Relaxed structures: FeSb3

Shear strain was applied to FeSb3 between [110] and [001]. The strain is the decrease of the right angle between them, in hundredths of a radian. Only the atoms relaxed in the strained cells.

FeSb3 (Im-3), +1.5% shear strain between [110] and [001], spin-polarized, relaxed in PBEsol:
{"group": "P-1", "cell": {"a": 7.778, "b": 7.833, "c": 7.833, "alpha": 109.47, "beta": 109.18, "gamma": 109.18}, "sites": [["Fe", "1b", 0, 0, 0.5], ["Fe", "1c", 0, 0.5, 0], ["Fe", "1d", 0.5, 0, 0], ["Fe", "1h", 0.5, 0.5, 0.5], ["Sb", "2i", 0.1591, 0.4908, 0.3306], ["Sb", "2i", 0.161, 0.8304, 0.6704], ["Sb", "2i", 0.1706, 0.3295, 0.8387], ["Sb", "2i", 0.3295, 0.8388, 0.1697], ["Sb", "2i", 0.3319, 0.1604, 0.4909], ["Sb", "2i", 0.4907, 0.3308, 0.1603]]}

FeSb3 (Im-3), +3% shear strain between [110] and [001], spin-polarized, relaxed in PBEsol:
{"group": "P-1", "cell": {"a": 7.722, "b": 7.833, "c": 7.833, "alpha": 109.47, "beta": 108.89, "gamma": 108.89}, "sites": [["Fe", "1b", 0, 0, 0.5], ["Fe", "1c", 0, 0.5, 0], ["Fe", "1d", 0.5, 0, 0], ["Fe", "1h", 0.5, 0.5, 0.5], ["Sb", "2i", 0.158, 0.4906, 0.3304], ["Sb", "2i", 0.1619, 0.8314, 0.6716], ["Sb", "2i", 0.1707, 0.3283, 0.8375], ["Sb", "2i", 0.3284, 0.8376, 0.1688], ["Sb", "2i", 0.3333, 0.1607, 0.491], ["Sb", "2i", 0.4906, 0.3309, 0.1604]]}

FeSb3 (Im-3), +4.5% shear strain between [110] and [001], spin-polarized, relaxed in PBEsol:
{"group": "P-1", "cell": {"a": 7.667, "b": 7.834, "c": 7.834, "alpha": 109.46, "beta": 108.6, "gamma": 108.6}, "sites": [["Fe", "1b", 0, 0, 0.5], ["Fe", "1c", 0, 0.5, 0], ["Fe", "1d", 0.5, 0, 0], ["Fe", "1h", 0.5, 0.5, 0.5], ["Sb", "2i", 0.1568, 0.4903, 0.3301], ["Sb", "2i", 0.1628, 0.8326, 0.6729], ["Sb", "2i", 0.1708, 0.3272, 0.8363], ["Sb", "2i", 0.3273, 0.8365, 0.1678], ["Sb", "2i", 0.3347, 0.161, 0.4913], ["Sb", "2i", 0.4905, 0.3309, 0.1605]]}
